Crystal record: K2SeCl4I2 (I4/mmm)

This crystal was built from Cs2TeCl4I2 (I4/mmm) by replacing Cs by K, then replacing Te by Se.

We optimised the atoms and lattice with plane-wave r2SCAN in VASP, keeping the symmetry. We then ran the hybrid HSE06 (VASP) on the result. For comparison we relaxed it with PBEsol (VASP).

Computing times, on virtual CPUs of a shared Intel Xeon server
Method | k-points | One run
r2SCAN (VASP) | 6×6×6 | not given
r2SCAN (GPAW) | 6×6×6 | 5.1 min on 6 CPUs
PBEsol (VASP) | 6×6×6 | not given
HSE06 (VASP) | 6×6×6 | not given
DD-RSH-CAM (VASP) | 4×4×4 | not given
One run is the wall time to compute the 9-atom cell from scratch, at fixed geometry with those k-points, plus any analysis of its bands, orbitals and charges, which differs between methods. HSE06 (VASP) takes its exact exchange from every second k-point along each axis. One run of DD-RSH-CAM (VASP) leaves out the run for its permittivity.

A machine-learned potential finds that this structure, once disturbed, distorts and gains at least 20 meV per atom. Spin-orbit coupling is left out of the properties listed below, though the crystal holds I. The formation energy's elemental references include the I2 molecule.

Method | Band gap (eV) | Formation energy (eV/atom) | Volume per atom (Å³) | Harmonic-mean electron mass (m_e)
r2SCAN | 1.67 | −1.125 | 32.10 | 0.397
HSE06 | 2.05 | n/a | n/a | n/a
PBEsol | 1.42 | −1.051 | 30.86 | n/a

In r2SCAN the gap is indirect; the valence edge is mainly I p and Cl p; the conduction edge is mainly Se p and I p. Local-orbital LDA in the program SIESTA disagrees on the volume per atom, giving 27.88 Å³. LDA in the program GPAW disagrees on the harmonic-mean electron mass, giving 0.271 m_e.

At 0 K, PBEsol finds a vibration that is very soft or unstable.

The crystal is tetragonal (I4/mmm). Its primitive cell in POSCAR format:
K2SeCl4I2
1.0
-3.6942 3.6942 5.2918
3.6942 -3.6942 5.2918
3.6942 3.6942 -5.2918
Cl Se I K
4 1 2 2
Direct
0.2313 0.2313 0.4626
0.7687 0.7687 0.5374
0.2313 0.7687 0
0.7687 0.2313 0
0 0 0
0.2643 0.2643 0
0.7357 0.7357 0
0.75 0.25 0.5
0.25 0.75 0.5